Crystal record: Mo5Co (Cmmm)

This crystal was built from V5Co (Cmmm) by replacing V by Mo.

Method
VASP relaxed the cell in PBEsol, with PBE PAW potentials (Co, Mo_sv), a 500 eV cutoff, Gaussian smearing of 0.1 eV. That geometry also served for r2SCAN (VASP) and OFR2 (VASP). A copy was also relaxed with the machine-learned potential MACE-MPA-0.

Computing times, on virtual CPUs of a shared Intel Xeon server
Method | k-points | One run
PBEsol (VASP) | 13×10×13 | not given
r2SCAN (VASP) | 13×10×13 | not given
OFR2 (VASP) | 13×10×13 | not given
MACE-MPA-0 | n/a | under 1 s on 1 CPU
PBEsol+DMFT (w2dynamics) | 12×8×12 | 14 min on 16 CPUs
One run is the wall time to compute the 6-atom cell from scratch, at fixed geometry with those k-points, plus any analysis of its bands, orbitals and charges, which differs between methods. DMFT's k-points and times are for primitive cells, which can have fewer atoms, and one run covers its bands and all the iterations of its loop.

A machine-learned potential finds that this structure, once disturbed, distorts and gains at least 8 meV per atom. OFR2 is an orbital-free form of r2SCAN, made for metals, which takes the density's Laplacian in place of the kinetic energy density. The density of states is a broadened average over interpolated bands, and can be 20% or more from the value at the Fermi level itself. The spins were started parallel, and another order may lie lower.

Properties
Property | Method and value
Formation energy (eV/atom) | PBEsol gives 0.129, MACE-MPA-0 gives 0.126
Spin moment per atom (μB) | PBEsol gives 0.30, r2SCAN gives 0.40, OFR2 gives 0.35
Volume per atom (Å³) | PBEsol gives 14.63, MACE-MPA-0 gives 14.93
Bulk modulus (GPa) | MACE-MPA-0 gives 261
Density of states at E_F (states/eV per atom) | PBEsol gives 1.03, r2SCAN gives 0.73, OFR2 gives 0.86

It has no band gap in PBEsol, and the states at the Fermi level are mainly Mo d and Co d. Dynamical mean-field theory (PBEsol+DMFT in w2dynamics; U = 7.3 eV and J = 0.88 eV on Co d; U = 3.2 eV and J = 0.53 eV on Mo d) describes the paramagnet at 600 K. Such results depend on U and J. The paramagnet is a metal whose quasiparticles are damped, so its mass enhancement is rough. It has a mass enhancement of 2.0 and unscreened d moments of up to 1.0 μB.

Stability
At 0 K, MACE-MPA-0 finds it unstable, with imaginary vibration in a supercell of 24 atoms (down to 95i cm⁻¹). In PBEsol it is unstable against its elements.

Structure
The crystal is orthorhombic, Cmmm (No. 65), with a = 3.133 Å, b = 12.958 Å, c = 4.323 Å. Its sites are Mo 2a (0, 0, 0), 4i (0, 0.3377, 0), 4j (0, 0.1652, 1/2); Co 2c (0, 1/2, 1/2).